Relaxed structures: LiPt

Films of LiPt with (11-20) faces were cut to different thicknesses. Each has the bulk's composition, and bare surfaces. The in-plane lattice was held at the bulk's, and all atoms relaxed.

LiPt (P-6m2), relaxed in PBE (VASP):
{"group": "P-6m2", "cell": {"a": 2.756, "c": 4.239}, "sites": [["Li", "1b", 0, 0, 0.5], ["Pt", "1e", "2/3", "1/3", 0]]}

The (11-20) surface of LiPt (P-6m2), 4.1 Å film, relaxed in PBE (VASP):
6
Lattice="4.2389 0 0 0 4.7729 0 0 0 15.7591" pbc="T T F"
Li 2.119 2.317 6.245
Pt 0 4.032 6.584
Pt 0 1.669 7.88
Li 2.119 4.723 7.88
Pt 0 4.032 9.175
Li 2.119 2.317 9.514

The (11-20) surface of LiPt (P-6m2), 5.5 Å film, relaxed in PBE (VASP):
8
Lattice="4.2389 0 0 0 4.7729 0 0 0 17.1387" pbc="T T F"
Li 2.119 2.306 6.187
Pt 0 4.015 6.607
Pt 0 1.656 7.834
Li 2.119 4.751 7.823
Li 2.119 2.364 9.316
Pt 0 4.043 9.305
Pt 0 1.628 10.532
Li 2.119 4.693 10.952

The (11-20) surface of LiPt (P-6m2), 6.9 Å film, relaxed in PBE (VASP):
10
Lattice="4.2389 0 0 0 4.7729 0 0 0 18.5183" pbc="T T F"
Li 2.119 2.305 6.196
Pt 0 3.992 6.662
Li 2.119 0.009 7.769
Pt 0 1.626 7.841
Li 2.119 2.383 9.259
Pt 0 4.026 9.259
Li 2.119 0.009 10.749
Pt 0 1.626 10.677
Pt 0 3.992 11.856
Li 2.119 2.305 12.322

The (11-20) surface of LiPt (P-6m2), 8.3 Å film, relaxed in PBE (VASP):
12
Lattice="4.2389 0 0 0 4.7729 0 0 0 19.8978" pbc="T T F"
Li 2.119 2.303 6.132
Pt 0 3.959 6.623
Li 2.119 0.006 7.721
Pt 0 1.613 7.896
Li 2.119 2.411 9.197
Pt 0 4.026 9.257
Pt 0 1.64 10.641
Li 2.119 0.024 10.7
Pt 0 4 12.002
Li 2.119 2.393 12.177
Pt 0 1.573 13.274
Li 2.119 4.69 13.766
